Relaxed structures: WO3

In WO3, every O atom was replaced by S or Se. Each began in the structure of WO3, and the atoms and the lattice relaxed within its symmetry.

WS3 (P4/nmm), unstable to distortion according to a learned potential, relaxed in LDA (SIESTA):
{"group": "P4/nmm", "origin": 2, "cell": {"a": 6.28, "c": 5.479}, "sites": [["S", "2c", 0.25, 0.25, 0.4901], ["S", "4d", 0, 0, 0], ["W", "2c", 0.25, 0.25, 0.1035]]}

WSe3 (P4/nmm), unstable to distortion according to a learned potential, relaxed in LDA (SIESTA):
{"group": "P4/nmm", "origin": 2, "cell": {"a": 6.65, "c": 5.704}, "sites": [["Se", "2c", 0.25, 0.25, 0.4994], ["Se", "4d", 0, 0, 0], ["W", "2c", 0.25, 0.25, 0.104]]}
